Relaxed structures: Co9S8

Biaxial strain was applied to Co9S8 in the (001) plane. Positive strain is tensile. The atoms and the rest of the lattice relaxed, so that the only stress is the imposed one.

Co9S8 (Fm-3m), -2% biaxial strain in the (001) plane, relaxed in r2SCAN (VASP):
{"group": "I4/mmm", "cell": {"a": 6.733, "c": 9.874}, "sites": [["Co", "2b", 0, 0, 0.5], ["Co", "16n", 0, 0.255, 0.1247], ["S", "4d", 0, 0.5, 0.25], ["S", "4e", 0, 0, 0.2585], ["S", "8h", 0.2361, 0.2361, 0.5]]}

Co9S8 (Fm-3m), -2% biaxial strain in the (001) plane, relaxed in PBEsol (VASP):
{"group": "I4/mmm", "cell": {"a": 6.682, "c": 9.802}, "sites": [["Co", "2b", 0, 0, 0.5], ["Co", "16n", 0, 0.255, 0.1247], ["S", "4d", 0, 0.5, 0.25], ["S", "4e", 0, 0, 0.26], ["S", "8h", 0.2349, 0.2349, 0.5]]}

Co9S8 (Fm-3m), -1% biaxial strain in the (001) plane, relaxed in r2SCAN (VASP):
{"group": "I4/mmm", "cell": {"a": 6.801, "c": 9.791}, "sites": [["Co", "2b", 0, 0, 0.5], ["Co", "16n", 0, 0.2539, 0.1255], ["S", "4d", 0, 0.5, 0.25], ["S", "4e", 0, 0, 0.26], ["S", "8h", 0.2374, 0.2374, 0.5]]}

Co9S8 (Fm-3m), -1% biaxial strain in the (001) plane, relaxed in PBEsol (VASP):
{"group": "I4/mmm", "cell": {"a": 6.75, "c": 9.719}, "sites": [["Co", "2b", 0, 0, 0.5], ["Co", "16n", 0, 0.2539, 0.1255], ["S", "4d", 0, 0.5, 0.25], ["S", "4e", 0, 0, 0.2615], ["S", "8h", 0.236, 0.236, 0.5]]}

Co9S8 (Fm-3m), +1% biaxial strain in the (001) plane, relaxed in r2SCAN (VASP):
{"group": "I4/mmm", "cell": {"a": 6.939, "c": 9.647}, "sites": [["Co", "2b", 0, 0, 0.5], ["Co", "16n", 0, 0.2518, 0.1273], ["S", "4d", 0, 0.5, 0.25], ["S", "4e", 0, 0, 0.2623], ["S", "8h", 0.2403, 0.2403, 0.5]]}

Co9S8 (Fm-3m), +1% biaxial strain in the (001) plane, relaxed in PBEsol (VASP):
{"group": "I4/mmm", "cell": {"a": 6.887, "c": 9.574}, "sites": [["Co", "2b", 0, 0, 0.5], ["Co", "16n", 0, 0.2519, 0.1272], ["S", "4d", 0, 0.5, 0.25], ["S", "4e", 0, 0, 0.2636], ["S", "8h", 0.2388, 0.2388, 0.5]]}

Co9S8 (Fm-3m), +2% biaxial strain in the (001) plane, relaxed in r2SCAN (VASP):
{"group": "I4/mmm", "cell": {"a": 7.008, "c": 9.583}, "sites": [["Co", "2b", 0, 0, 0.5], ["Co", "16n", 0, 0.2509, 0.1282], ["S", "4d", 0, 0.5, 0.25], ["S", "4e", 0, 0, 0.2633], ["S", "8h", 0.242, 0.242, 0.5]]}

Co9S8 (Fm-3m), +2% biaxial strain in the (001) plane, relaxed in PBEsol (VASP):
{"group": "I4/mmm", "cell": {"a": 6.955, "c": 9.51}, "sites": [["Co", "2b", 0, 0, 0.5], ["Co", "16n", 0, 0.251, 0.1281], ["S", "4d", 0, 0.5, 0.25], ["S", "4e", 0, 0, 0.2645], ["S", "8h", 0.2404, 0.2404, 0.5]]}

Co9S8 (Fm-3m), +2% biaxial strain in the (001) plane, other dimensions held, relaxed in r2SCAN (VASP):
{"group": "I4/mmm", "cell": {"a": 7.008, "c": 9.716}, "sites": [["Co", "2b", 0, 0, 0.5], ["Co", "16n", 0, 0.2514, 0.1274], ["S", "4d", 0, 0.5, 0.25], ["S", "4e", 0, 0, 0.2616], ["S", "8h", 0.242, 0.242, 0.5]]}

Co9S8 (Fm-3m), +2% biaxial strain in the (001) plane, other dimensions held, relaxed in PBEsol (VASP):
{"group": "I4/mmm", "cell": {"a": 6.955, "c": 9.643}, "sites": [["Co", "2b", 0, 0, 0.5], ["Co", "16n", 0, 0.2514, 0.1273], ["S", "4d", 0, 0.5, 0.25], ["S", "4e", 0, 0, 0.2629], ["S", "8h", 0.2404, 0.2404, 0.5]]}
